Relaxed structures: IrRh2Co3

In IrRh2Co3, a fraction x of the Ir atoms was replaced by Pt. Every composition used one cell of 12 atoms with 2 of these sites, and the atoms and the lattice relaxed.

IrRh2Co3 (P1), spin-polarized, relaxed in r2SCAN:
12
Lattice="1.3354 -1.2743 4.5578 5.3428 -0.0001 -0.0003 -2.6715 6.2496 -0.0533" pbc="T T T"
Co -1.336 4.862 0.222
Co 1.335 4.862 0.222
Ir 0 2.947 1.251
Ir 2.671 2.947 1.251
Rh 2.671 0.35 1.655
Rh 5.342 0.35 1.655
Rh -1.336 4.624 2.874
Rh 1.336 4.624 2.874
Co 1.335 2.002 3.286
Co 4.006 2.002 3.286
Co 2.672 0.14 4.224
Co 5.343 0.14 4.224

IrRh2Co3 (P1), spin-polarized, relaxed in PBEsol:
12
Lattice="1.3148 -1.2109 4.5447 5.2572 0 0.0005 -2.6286 6.1323 0.0006" pbc="T T T"
Co -1.314 4.826 0.262
Co 1.314 4.826 0.263
Ir 0 2.896 1.249
Ir 2.629 2.896 1.249
Rh 2.629 0.376 1.715
Rh 5.257 0.376 1.715
Rh -1.314 4.545 2.855
Rh 1.315 4.545 2.855
Co 1.315 2.02 3.299
Co 3.943 2.02 3.3
Co 2.629 0.101 4.256
Co 5.257 0.101 4.256

IrPtRh4Co6 (P1), spin-polarized, relaxed in PBEsol:
12
Lattice="1.317 -1.2162 4.5689 5.2702 0.0001 -0.0007 -2.635 6.1535 -0.0002" pbc="T T T"
Co -1.335 4.865 0.248
Co 1.336 4.862 0.253
Pt -0.003 2.911 1.238
Ir 2.637 2.906 1.257
Rh 2.636 0.376 1.734
Rh 5.271 0.362 1.733
Rh -1.322 4.569 2.872
Rh 1.322 4.564 2.876
Co 1.33 2.017 3.305
Co 3.938 2.021 3.329
Co 2.645 0.086 4.284
Co 5.259 0.088 4.279

PtRh2Co3 (P1), spin-polarized, relaxed in r2SCAN:
12
Lattice="1.3381 -1.2555 4.5968 5.3542 0 -0.0005 -2.6771 6.2622 -0.0244" pbc="T T T"
Co -1.339 4.938 0.251
Co 1.338 4.938 0.25
Pt 0 2.967 1.242
Pt 2.677 2.967 1.241
Rh 2.676 0.355 1.711
Rh 5.353 0.355 1.711
Rh -1.338 4.636 2.931
Rh 1.339 4.637 2.931
Co 1.338 2.021 3.306
Co 4.015 2.021 3.305
Co 2.677 0.103 4.276
Co 5.354 0.103 4.276

PtRh2Co3 (started in P1), spin-polarized, relaxed in PBEsol:
{"group": "Cm", "cell": {"a": 9.508, "b": 2.635, "c": 6.183, "beta": 104.82}, "sites": [["Co", "2a", 0.0313, 0.5, 0.8035], ["Co", "2a", 0.1374, 0, 0.5296], ["Co", "2a", 0.473, 0, 0.1954], ["Pt", "2a", 0.3646, 0.5, 0.473], ["Rh", "2a", 0.1845, 0, 0.1325], ["Rh", "2a", 0.3093, 0.5, 0.8659]]}
